Crystal record: Ta6VC7 (Immm)

Ta6VC7 was derived from Ta6NbC7 (Immm; itself made from TaC by substitution) by replacing Nb by V.

We optimised the atoms and lattice with plane-wave r2SCAN, keeping the symmetry. For comparison we relaxed it with PBEsol and the machine-learned potential PET-OMAD-S.

Computing times, on virtual CPUs of a shared Intel Xeon (Granite Rapids) server
Method | k-points | One run
r2SCAN | 10×10×10 | 4 min on 4 CPUs
PBEsol | 10×10×10 | 4 min on 2 CPUs
r2SCAN+rVV10 | 10×10×10 | 2.7 min on 4 CPUs
PET-OMAD-S | n/a | under 1 s on 1 CPU
One run is the wall time to compute the 14-atom cell from scratch, at fixed geometry with those k-points, plus any analysis of its bands, orbitals and charges, which differs between methods.

The formation energy's elemental references include diamond-cubic C. The density of states is a broadened average over interpolated bands, and can be 20% or more from the value at the Fermi level itself.

Orthorhombic, Immm (No. 71), with a = 3.129 Å, b = 4.435 Å, c = 21.892 Å
C 4j (0, 1/2, 0.1417), 4j (1/2, 0, 0.2133), 4j (1/2, 0, 0.0688), 2d (0, 1/2, 0)
V 2a (0, 0, 0)
Ta 4i (0, 0, 0.1411), 4i (0, 0, 0.2858), 4i (0, 0, 0.4310)

Property | Method and value
Formation energy (eV/atom) | r2SCAN gives −0.705, PBEsol gives −0.645, PET-OMAD-S gives −0.647
Volume per atom (Å³) | r2SCAN gives 10.85, PBEsol gives 10.68, PET-OMAD-S gives 10.67
Bulk modulus (GPa) | PET-OMAD-S gives 302
Density of states within 0.4 eV of E_F (states/eV per atom) | r2SCAN gives 0.37, PBEsol gives 0.37

It has no band gap in r2SCAN, and the states at the Fermi level are mainly Ta d, V d and C p.

At 0 K, PET-OMAD-S finds it unstable, with imaginary vibration in a supercell of 56 atoms (down to 135i cm⁻¹).